Computed properties of NaCaLaCl6 (P312)

This crystal was modelled from NaCaLaI6 (P312; itself made from Sr2CaI6 by substitution) by replacing I by Cl.

Structure relaxed by PBE in the program VASP. Also run on that structure: r2SCAN+rVV10 (VASP). Relaxed separately: the machine-learned potential PET-MAD-S 1.6 and PBEsol (GPAW).

Computing times, on virtual CPUs of a shared server
Method | k-points | One run
PBE (VASP) | 4×4×4 | not given
PBEsol (GPAW) | 4×4×4 | 3.1 min on 2 CPUs
r2SCAN+rVV10 (VASP) | 4×4×4 | not given
HSE06@PBE (GPAW) | 2×2×2 | 73 s on 2 CPUs
PET-MAD-S 1.6 | n/a | under 1 s on 1 CPU
One run is the wall time to compute the 9-atom cell from scratch, at fixed geometry with those k-points, plus any analysis of its bands, orbitals and charges, which differs between methods.

The crystal is trigonal (P312). Its primitive cell in JSON:
{"lattice_angstrom": [[7.0433, 0.0, 0.0], [-3.5216, 6.0997, 0.0], [0.0, 0.0, 6.181]], "species": ["Na", "Ca", "Cl", "Cl", "Cl", "Cl", "Cl", "Cl", "La"], "fractional": [[0.3333, 0.6667, 0.5], [0.0, 0.0, 0.0], [0.9959, 0.6685, 0.7492], [0.9959, 0.3274, 0.2508], [0.3315, 0.3274, 0.7492], [0.6726, 0.6685, 0.2508], [0.3315, 0.0041, 0.2508], [0.6726, 0.0041, 0.7492], [0.6667, 0.3333, 0.5]]}

Na has 6 Cl at 2.84 Å; Ca has 6 Cl at 2.79 Å; La has 6 Cl at 2.80 Å.

Property | PBE | PET-MAD-S 1.6 | r2SCAN+rVV10 | PBEsol
Band gap (eV) | 4.39 | n/a | 5.02 | 4.58
Formation energy (eV/atom) | −2.273 | −2.572 | n/a | −2.288
Volume per atom (Å³) | 29.50 | 28.76 | n/a | 28.00
Bulk modulus (GPa) | 24 | 27 | n/a | n/a
Harmonic-mean hole mass (m_e) | 1.70 | n/a | 1.70 | 1.48
Shear modulus (GPa) | 11 | 12 | n/a | n/a

In PBE the gap is nearly direct; the valence edge is mainly Cl p; the conduction edge is mainly La f.

At 0 K, PBE finds no imaginary vibration at the zone centre.